Relaxed structures: Li2AgF3

Hydrostatic pressure was applied to Li2AgF3. The atoms and the lattice relaxed at each pressure.

Li2AgF3 (P-3m1), unstable to distortion according to a learned potential, relaxed in LDA (GPAW):
{"group": "P-3m1", "cell": {"a": 2.851, "c": 8.031}, "sites": [["Ag", "1a", 0, 0, 0], ["F", "1b", 0, 0, 0.5], ["F", "2d", "1/3", "2/3", 0.7771], ["Li", "2d", "1/3", "2/3", 0.3585]]}

Li2AgF3 (P-3m1), unstable to distortion according to a learned potential, relaxed in AM05 (SIESTA):
{"group": "P-3m1", "cell": {"a": 2.954, "c": 8.138}, "sites": [["Ag", "1a", 0, 0, 0], ["F", "1b", 0, 0, 0.5], ["F", "2d", "1/3", "2/3", 0.7792], ["Li", "2d", "1/3", "2/3", 0.3566]]}

Li2AgF3 (P-3m1), at 1.5 GPa, relaxed in HSE06 (VASP):
{"group": "P-3m1", "cell": {"a": 2.933, "c": 8.031}, "sites": [["Ag", "1a", 0, 0, 0], ["F", "1b", 0, 0, 0.5], ["F", "2d", "1/3", "2/3", 0.7777], ["Li", "2d", "1/3", "2/3", 0.3588]]}

Li2AgF3 (P-3m1), at 1.5 GPa, relaxed in PBEsol (VASP):
{"group": "P-3m1", "cell": {"a": 2.879, "c": 8.078}, "sites": [["Ag", "1a", 0, 0, 0], ["F", "1b", 0, 0, 0.5], ["F", "2d", "1/3", "2/3", 0.7764], ["Li", "2d", "1/3", "2/3", 0.3586]]}

Li2AgF3 (P-3m1), at 1.5 GPa, relaxed in r2SCAN (VASP):
{"group": "P-3m1", "cell": {"a": 2.887, "c": 8.044}, "sites": [["Ag", "1a", 0, 0, 0], ["F", "1b", 0, 0, 0.5], ["F", "2d", "1/3", "2/3", 0.7754], ["Li", "2d", "1/3", "2/3", 0.3594]]}

Li2AgF3 (P-3m1), at 1.5 GPa, relaxed in AM05 (SIESTA):
{"group": "P-3m1", "cell": {"a": 2.931, "c": 8.097}, "sites": [["Ag", "1a", 0, 0, 0], ["F", "1b", 0, 0, 0.5], ["F", "2d", "1/3", "2/3", 0.7783], ["Li", "2d", "1/3", "2/3", 0.357]]}

Li2AgF3 (P-3m1), at 3 GPa, relaxed in HSE06 (VASP):
{"group": "P-3m1", "cell": {"a": 2.912, "c": 7.997}, "sites": [["Ag", "1a", 0, 0, 0], ["F", "1b", 0, 0, 0.5], ["F", "2d", "1/3", "2/3", 0.7769], ["Li", "2d", "1/3", "2/3", 0.3591]]}

Li2AgF3 (P-3m1), at 3 GPa, relaxed in PBEsol (VASP):
{"group": "P-3m1", "cell": {"a": 2.86, "c": 8.046}, "sites": [["Ag", "1a", 0, 0, 0], ["F", "1b", 0, 0, 0.5], ["F", "2d", "1/3", "2/3", 0.7758], ["Li", "2d", "1/3", "2/3", 0.3589]]}

Li2AgF3 (P-3m1), at 3 GPa, relaxed in r2SCAN (VASP):
{"group": "P-3m1", "cell": {"a": 2.87, "c": 8.011}, "sites": [["Ag", "1a", 0, 0, 0], ["F", "1b", 0, 0, 0.5], ["F", "2d", "1/3", "2/3", 0.7747], ["Li", "2d", "1/3", "2/3", 0.36]]}

Li2AgF3 (P-3m1), at 3 GPa, relaxed in AM05 (SIESTA):
{"group": "P-3m1", "cell": {"a": 2.909, "c": 8.056}, "sites": [["Ag", "1a", 0, 0, 0], ["F", "1b", 0, 0, 0.5], ["F", "2d", "1/3", "2/3", 0.7773], ["Li", "2d", "1/3", "2/3", 0.3573]]}

Li2AgF3 (P-3m1), at 4.5 GPa, relaxed in HSE06 (VASP):
{"group": "P-3m1", "cell": {"a": 2.891, "c": 7.971}, "sites": [["Ag", "1a", 0, 0, 0], ["F", "1b", 0, 0, 0.5], ["F", "2d", "1/3", "2/3", 0.7763], ["Li", "2d", "1/3", "2/3", 0.3594]]}

Li2AgF3 (P-3m1), at 4.5 GPa, relaxed in PBEsol (VASP):
{"group": "P-3m1", "cell": {"a": 2.843, "c": 8.016}, "sites": [["Ag", "1a", 0, 0, 0], ["F", "1b", 0, 0, 0.5], ["F", "2d", "1/3", "2/3", 0.7751], ["Li", "2d", "1/3", "2/3", 0.3593]]}

Li2AgF3 (P-3m1), at 4.5 GPa, relaxed in r2SCAN (VASP):
{"group": "P-3m1", "cell": {"a": 2.853, "c": 7.988}, "sites": [["Ag", "1a", 0, 0, 0], ["F", "1b", 0, 0, 0.5], ["F", "2d", "1/3", "2/3", 0.7743], ["Li", "2d", "1/3", "2/3", 0.3598]]}

Li2AgF3 (P-3m1), at 4.5 GPa, relaxed in LAK (VASP):
{"group": "P-3m1", "cell": {"a": 2.894, "c": 7.986}, "sites": [["Ag", "1a", 0, 0, 0], ["F", "1b", 0, 0, 0.5], ["F", "2d", "1/3", "2/3", 0.773], ["Li", "2d", "1/3", "2/3", 0.3604]]}

Li2AgF3 (P-3m1), at 4.5 GPa, relaxed in AM05 (SIESTA):
{"group": "P-3m1", "cell": {"a": 2.89, "c": 8.027}, "sites": [["Ag", "1a", 0, 0, 0], ["F", "1b", 0, 0, 0.5], ["F", "2d", "1/3", "2/3", 0.7767], ["Li", "2d", "1/3", "2/3", 0.3577]]}

Li2AgF3 (P-3m1), at 6 GPa, relaxed in HSE06 (VASP):
{"group": "P-3m1", "cell": {"a": 2.873, "c": 7.942}, "sites": [["Ag", "1a", 0, 0, 0], ["F", "1b", 0, 0, 0.5], ["F", "2d", "1/3", "2/3", 0.7757], ["Li", "2d", "1/3", "2/3", 0.3597]]}

Li2AgF3 (P-3m1), at 6 GPa, relaxed in PBEsol (VASP):
{"group": "P-3m1", "cell": {"a": 2.828, "c": 7.987}, "sites": [["Ag", "1a", 0, 0, 0], ["F", "1b", 0, 0, 0.5], ["F", "2d", "1/3", "2/3", 0.7746], ["Li", "2d", "1/3", "2/3", 0.3596]]}

Li2AgF3 (P-3m1), at 6 GPa, relaxed in r2SCAN (VASP):
{"group": "P-3m1", "cell": {"a": 2.838, "c": 7.961}, "sites": [["Ag", "1a", 0, 0, 0], ["F", "1b", 0, 0, 0.5], ["F", "2d", "1/3", "2/3", 0.7737], ["Li", "2d", "1/3", "2/3", 0.3602]]}

Li2AgF3 (P-3m1), at 6 GPa, relaxed in LDA (GPAW):
{"group": "P-3m1", "cell": {"a": 2.79, "c": 7.925}, "sites": [["Ag", "1a", 0, 0, 0], ["F", "1b", 0, 0, 0.5], ["F", "2d", "1/3", "2/3", 0.7749], ["Li", "2d", "1/3", "2/3", 0.3597]]}

Li2AgF3 (P-3m1), at 6 GPa, relaxed in LAK (VASP):
{"group": "P-3m1", "cell": {"a": 2.877, "c": 7.966}, "sites": [["Ag", "1a", 0, 0, 0], ["F", "1b", 0, 0, 0.5], ["F", "2d", "1/3", "2/3", 0.7726], ["Li", "2d", "1/3", "2/3", 0.3606]]}

Li2AgF3 (P-3m1), at 6 GPa, relaxed in AM05 (SIESTA):
{"group": "P-3m1", "cell": {"a": 2.871, "c": 7.997}, "sites": [["Ag", "1a", 0, 0, 0], ["F", "1b", 0, 0, 0.5], ["F", "2d", "1/3", "2/3", 0.7759], ["Li", "2d", "1/3", "2/3", 0.3582]]}
